Relaxed structures: TiSnPtTe6

Biaxial strain was applied to TiSnPtTe6 in the (010) plane. Positive strain is tensile. Indices refer to the conventional cell of the ordered crystal (Cm). The atoms and the rest of the lattice relaxed, so that the only stress is the imposed one.

TiSnPtTe6 (Cm), -1.2% biaxial strain in the (010) plane, relaxed in r2SCAN+rVV10 (VASP):
{"group": "Cm", "cell": {"a": 14.914, "b": 4.019, "c": 8.982, "beta": 106.25}, "sites": [["Pt", "2a", 0.1749, 0.5, 0.3553], ["Sn", "2a", 0.0025, 0, 0.9943], ["Te", "2a", 0.0207, 0.5, 0.7729], ["Te", "2a", 0.1304, 0, 0.5336], ["Te", "2a", 0.2018, 0, 0.1685], ["Te", "2a", 0.3032, 0.5, 0.8562], ["Te", "2a", 0.3638, 0.5, 0.4652], ["Te", "2a", 0.4886, 0, 0.2205], ["Ti", "2a", 0.314, 0, 0.6335]]}

TiSnPtTe6 (Cm), -1.2% biaxial strain in the (010) plane, relaxed in rev-vdW-DF2 (VASP):
{"group": "Cm", "cell": {"a": 14.402, "b": 4.049, "c": 8.875, "beta": 103.7}, "sites": [["Pt", "2a", 0.1772, 0.5, 0.3587], ["Sn", "2a", 0.0036, 0, 0.9958], ["Te", "2a", 0.021, 0.5, 0.7643], ["Te", "2a", 0.1238, 0, 0.5385], ["Te", "2a", 0.2093, 0, 0.1682], ["Te", "2a", 0.2978, 0.5, 0.8547], ["Te", "2a", 0.3692, 0.5, 0.4646], ["Te", "2a", 0.4864, 0, 0.2254], ["Ti", "2a", 0.3117, 0, 0.6299]]}

TiSnPtTe6 (Cm), -2.4% biaxial strain in the (010) plane, relaxed in r2SCAN+rVV10 (VASP):
{"group": "Cm", "cell": {"a": 14.732, "b": 4.043, "c": 8.873, "beta": 106.25}, "sites": [["Pt", "2a", 0.1754, 0.5, 0.3567], ["Sn", "2a", 0.0025, 0, 0.9944], ["Te", "2a", 0.0221, 0.5, 0.7722], ["Te", "2a", 0.1285, 0, 0.5346], ["Te", "2a", 0.2033, 0, 0.1688], ["Te", "2a", 0.3018, 0.5, 0.8559], ["Te", "2a", 0.3657, 0.5, 0.4654], ["Te", "2a", 0.4871, 0, 0.2203], ["Ti", "2a", 0.3137, 0, 0.6318]]}

TiSnPtTe6 (Cm), -2.4% biaxial strain in the (010) plane, relaxed in rev-vdW-DF2 (VASP):
{"group": "Cm", "cell": {"a": 14.227, "b": 4.081, "c": 8.767, "beta": 103.7}, "sites": [["Pt", "2a", 0.1775, 0.5, 0.3593], ["Sn", "2a", 0.0033, 0, 0.996], ["Te", "2a", 0.0225, 0.5, 0.7645], ["Te", "2a", 0.1224, 0, 0.5391], ["Te", "2a", 0.2105, 0, 0.1681], ["Te", "2a", 0.2962, 0.5, 0.8544], ["Te", "2a", 0.371, 0.5, 0.4651], ["Te", "2a", 0.4846, 0, 0.2249], ["Ti", "2a", 0.3119, 0, 0.6286]]}

TiSnPtTe6 (Cm), -3.6% biaxial strain in the (010) plane, relaxed in r2SCAN+rVV10 (VASP):
{"group": "Cm", "cell": {"a": 14.551, "b": 4.07, "c": 8.764, "beta": 106.25}, "sites": [["Pt", "2a", 0.1757, 0.5, 0.358], ["Sn", "2a", 0.0024, 0, 0.9946], ["Te", "2a", 0.0234, 0.5, 0.7715], ["Te", "2a", 0.1267, 0, 0.5356], ["Te", "2a", 0.2048, 0, 0.1691], ["Te", "2a", 0.3003, 0.5, 0.8554], ["Te", "2a", 0.3676, 0.5, 0.4657], ["Te", "2a", 0.4855, 0, 0.22], ["Ti", "2a", 0.3136, 0, 0.63]]}

TiSnPtTe6 (Cm), -3.6% biaxial strain in the (010) plane, relaxed in rev-vdW-DF2 (VASP):
{"group": "Cm", "cell": {"a": 14.052, "b": 4.114, "c": 8.659, "beta": 103.7}, "sites": [["Pt", "2a", 0.1776, 0.5, 0.3598], ["Sn", "2a", 0.003, 0, 0.9963], ["Te", "2a", 0.024, 0.5, 0.7648], ["Te", "2a", 0.1213, 0, 0.5395], ["Te", "2a", 0.2119, 0, 0.1679], ["Te", "2a", 0.2946, 0.5, 0.854], ["Te", "2a", 0.3727, 0.5, 0.4657], ["Te", "2a", 0.4827, 0, 0.2244], ["Ti", "2a", 0.3123, 0, 0.6276]]}

TiSnPtTe6 (Cm), -3.6% biaxial strain in the (010) plane, other dimensions held, relaxed in r2SCAN+rVV10 (VASP):
{"group": "Cm", "cell": {"a": 14.551, "b": 3.998, "c": 8.764, "beta": 106.25}, "sites": [["Pt", "2a", 0.1761, 0.5, 0.3584], ["Sn", "2a", 0.0028, 0, 0.9946], ["Te", "2a", 0.0234, 0.5, 0.7702], ["Te", "2a", 0.1261, 0, 0.5371], ["Te", "2a", 0.2053, 0, 0.167], ["Te", "2a", 0.3003, 0.5, 0.8572], ["Te", "2a", 0.3677, 0.5, 0.4643], ["Te", "2a", 0.4855, 0, 0.221], ["Ti", "2a", 0.3126, 0, 0.6302]]}

TiSnPtTe6 (Cm), -3.6% biaxial strain in the (010) plane, other dimensions held, relaxed in rev-vdW-DF2 (VASP):
{"group": "Cm", "cell": {"a": 14.052, "b": 4.014, "c": 8.659, "beta": 103.7}, "sites": [["Pt", "2a", 0.1783, 0.5, 0.3597], ["Sn", "2a", 0.0033, 0, 0.9965], ["Te", "2a", 0.0234, 0.5, 0.7638], ["Te", "2a", 0.1208, 0, 0.5408], ["Te", "2a", 0.2124, 0, 0.1638], ["Te", "2a", 0.2944, 0.5, 0.8568], ["Te", "2a", 0.3729, 0.5, 0.464], ["Te", "2a", 0.4829, 0, 0.2262], ["Ti", "2a", 0.3114, 0, 0.6285]]}
